Relaxed structures: NaAlSi

The outermost plane of Al on both faces of a (100) film of NaAlSi was replaced by Mg, Sn or Tl. The film has 12 atoms in its cell. They relaxed, at the in-plane lattice that an earlier step gave it.

A (100) film of NaAlSi, about 8 Å thick, relaxed in PBEsol (GPAW):
12
Lattice="4.1029 0 0 0 7.297 0 0 0 19.1645" pbc="T T F"
Si 2.051 1.607 6.516
Na 2.051 4.649 6.494
Al 0 0.302 6.653
Si 0 5.784 8.465
Al 2.051 0.035 8.563
Na 0 2.705 8.645
Na 2.051 4.592 10.519
Al 0 7.262 10.602
Si 2.051 1.513 10.699
Al 2.051 6.995 12.512
Si 0 5.69 12.648
Na 0 2.648 12.671

A (100) film of NaAlSi, about 8 Å thick, with Mg for the outermost Al, relaxed in PBEsol (GPAW):
12
Lattice="4.1029 0 0 0 7.297 0 0 0 19.1816" pbc="T T F"
Mg 0 0.133 6.267
Si 2.051 1.705 6.531
Na 2.051 4.617 6.57
Si 0 5.828 8.449
Al 2.051 0.109 8.501
Na 0 2.662 8.638
Na 2.051 4.635 10.543
Si 2.051 1.469 10.733
Al 0 7.188 10.681
Na 0 2.68 12.612
Si 0 5.592 12.651
Mg 2.051 7.164 12.914

A (100) film of NaAlSi, about 8 Å thick, with Sn for the outermost Al, relaxed in PBEsol (GPAW):
12
Lattice="4.1029 0 0 0 7.297 0 0 0 19.1816" pbc="T T F"
Sn 0 0.017 6.214
Na 2.051 4.646 6.393
Si 2.051 1.637 6.666
Na 0 2.697 8.611
Si 0 5.726 8.586
Al 2.051 7.283 8.582
Al 0 0.014 10.6
Si 2.051 1.571 10.595
Na 2.051 4.6 10.57
Si 0 5.66 12.516
Na 0 2.651 12.789
Sn 2.051 7.28 12.968

A (100) film of NaAlSi, about 8 Å thick, with Tl for the outermost Al, relaxed in PBEsol (GPAW):
12
Lattice="4.1029 0 0 0 7.297 0 0 0 19.1816" pbc="T T F"
Tl 0 0.136 6.162
Na 2.051 4.743 6.434
Si 2.051 1.745 6.699
Si 0 5.74 8.563
Al 2.051 7.29 8.556
Na 0 2.714 8.668
Na 2.051 4.583 10.513
Al 0 0.007 10.626
Si 2.051 1.557 10.619
Si 0 5.552 12.482
Na 0 2.554 12.747
Tl 2.051 7.161 13.019
